Relaxed structures: GeSi3

In GeSi3, every Ge atom was replaced by C or Sn. Each began in the structure of GeSi3, and the atoms and the lattice relaxed within its symmetry.

GeSi3 (C2), relaxed in r2SCAN:
{"group": "C2", "cell": {"a": 9.491, "b": 6.719, "c": 6.716, "beta": 134.92}, "sites": [["Ge", "4c", 0.1024, 0.1494, 0.7563], ["Si", "4c", 0.0939, 0.8454, 0.9436], ["Si", "4c", 0.1031, 0.3558, 0.2497], ["Si", "4c", 0.1036, 0.6493, 0.4568]]}

CSi3 (C2), relaxed in r2SCAN:
{"group": "C2", "cell": {"a": 6.738, "b": 5.658, "c": 6.838, "beta": 114.03}, "sites": [["C", "4c", 0.1234, 0.6687, 0.5369], ["Si", "4c", 0.1392, 0.1578, 0.8323], ["Si", "4c", 0.2062, 0.2893, 0.1809], ["Si", "4c", 0.2135, 0.8842, 0.3688]]}

SnSi3 (C2), relaxed in r2SCAN:
{"group": "C2", "cell": {"a": 9.749, "b": 7.006, "c": 6.933, "beta": 134.08}, "sites": [["Si", "4c", 0.0748, 0.8295, 0.9236], ["Si", "4c", 0.1096, 0.6499, 0.4673], ["Si", "4c", 0.116, 0.3732, 0.2503], ["Sn", "4c", 0.1074, 0.1474, 0.7747]]}

SnSi3 (C2), held on the lattice of GeSi3, relaxed in r2SCAN:
{"group": "C2", "cell": {"a": 9.49, "b": 6.718, "c": 6.715, "beta": 134.92}, "sites": [["Si", "4c", 0.0676, 0.8279, 0.9131], ["Si", "4c", 0.1189, 0.6374, 0.4865], ["Si", "4c", 0.127, 0.3816, 0.2499], ["Sn", "4c", 0.1062, 0.1531, 0.7771]]}
